Relaxed structures: GeSi7

In strained GeSi7, one Ge atom in 4 was replaced by P, As or Sb. All runs used one cell of 32 atoms, in which the atoms and the lattice normal to the strained plane relaxed.

GeSi7 (P-42m), under -2.25% of biaxial strain in the (001) plane, relaxed in PBEsol (GPAW):
{"group": "P-42m", "cell": {"a": 5.335, "c": 5.574}, "sites": [["Ge", "1a", 0, 0, 0], ["Si", "1d", 0.5, 0.5, 0], ["Si", "2f", 0, 0.5, 0.5], ["Si", "4n", 0.253, 0.253, 0.7473]]}

P substituting for Ge in GeSi7 (P-42m), under -2.25% of biaxial strain in the (001) plane, 1 in 4, relaxed in PBEsol (GPAW):
{"group": "I-42m", "cell": {"a": 10.67, "c": 11.105}, "sites": [["Ge", "2b", 0, 0, 0.5], ["Ge", "4c", 0, 0.5, 0], ["P", "2a", 0, 0, 0], ["Si", "8i", 0.1236, 0.1236, 0.8763], ["Si", "8i", 0.1278, 0.1278, 0.3739], ["Si", "8i", 0.2486, 0.2486, 0.0018], ["Si", "16j", 0.0016, 0.2488, 0.2488], ["Si", "16j", 0.1259, 0.3724, 0.6276]]}

As substituting for Ge in GeSi7 (P-42m), under -2.25% of biaxial strain in the (001) plane, 1 in 4, relaxed in PBEsol (GPAW):
{"group": "I-42m", "cell": {"a": 10.67, "c": 11.159}, "sites": [["As", "2a", 0, 0, 0], ["Ge", "2b", 0, 0, 0.5], ["Ge", "4c", 0, 0.5, 0], ["Si", "8i", 0.1272, 0.1272, 0.3738], ["Si", "8i", 0.1281, 0.1281, 0.8717], ["Si", "8i", 0.2498, 0.2498, 0.0016], ["Si", "16j", 0.0016, 0.2501, 0.2501], ["Si", "16j", 0.1261, 0.3731, 0.6271]]}

Sb substituting for Ge in GeSi7 (P-42m), under -2.25% of biaxial strain in the (001) plane, 1 in 4, relaxed in PBEsol (GPAW):
{"group": "I-42m", "cell": {"a": 10.67, "c": 11.25}, "sites": [["Ge", "2b", 0, 0, 0.5], ["Ge", "4c", 0, 0.5, 0], ["Sb", "2a", 0, 0, 0], ["Si", "8i", 0.126, 0.126, 0.3739], ["Si", "8i", 0.1353, 0.1353, 0.8647], ["Si", "8i", 0.2482, 0.2482, 0.5013], ["Si", "16j", 0.0016, 0.2522, 0.2522], ["Si", "16j", 0.1257, 0.3737, 0.1259]]}
